VNbCP (P-6m2)

The starting structure is that of V2CP (P6_3/mmc), with half of the V replaced by Nb in one ordered arrangement.

Structure relaxed by PBEsol in the program VASP. Relaxed separately: the machine-learned potential PET-MAD-S 1.6.

Computing times, on virtual CPUs of a shared server
Method | k-points | One run
PBEsol (VASP) | 13×13×3 | not given
MS2 (GPAW) | 13×13×3 | 5.8 min on 4 CPUs
PET-MAD-S 1.6 | n/a | under 1 s on 1 CPU
One run is the wall time to compute the 8-atom cell from scratch, at fixed geometry with those k-points, plus any analysis of its bands, orbitals and charges, which differs between methods.

The density of states is a broadened average over interpolated bands, and can be 20% or more from the value at the Fermi level itself. The formation energy's elemental references include diamond-cubic C and orthorhombic P. A review of the runs doubts the density of states from MS2 (GPAW), as the k-mesh, or the interpolation on it, may be too coarse.

data_VNbCP
_symmetry_space_group_name_H-M 'P-6m2'
_symmetry_Int_Tables_number 187
_cell_length_a 3.162
_cell_length_b 3.162
_cell_length_c 11.15
_cell_angle_alpha 90
_cell_angle_beta 90
_cell_angle_gamma 120
loop_
_atom_site_label
_atom_site_fract_x
_atom_site_fract_y
_atom_site_fract_z
C1 0 0 0.2674
P1 0.3333 0.6667 0.5
P2 0.6667 0.3333 0
V1 0.6667 0.3333 0.3565
Nb1 0.3333 0.6667 0.1583

Formation energy (eV/atom): PBEsol gives −0.822, PET-MAD-S 1.6 gives −0.835
Volume per atom (Å³): PBEsol gives 12.07, PET-MAD-S 1.6 gives 12.40
Bulk modulus (GPa): PET-MAD-S 1.6 gives 222
Density of states at E_F (states/eV per atom): PBEsol gives 0.39

It has no band gap in PBEsol, and the states at the Fermi level are mainly V d and Nb d.

At 0 K, PET-MAD-S 1.6 finds no imaginary vibration in a supercell of 32 atoms.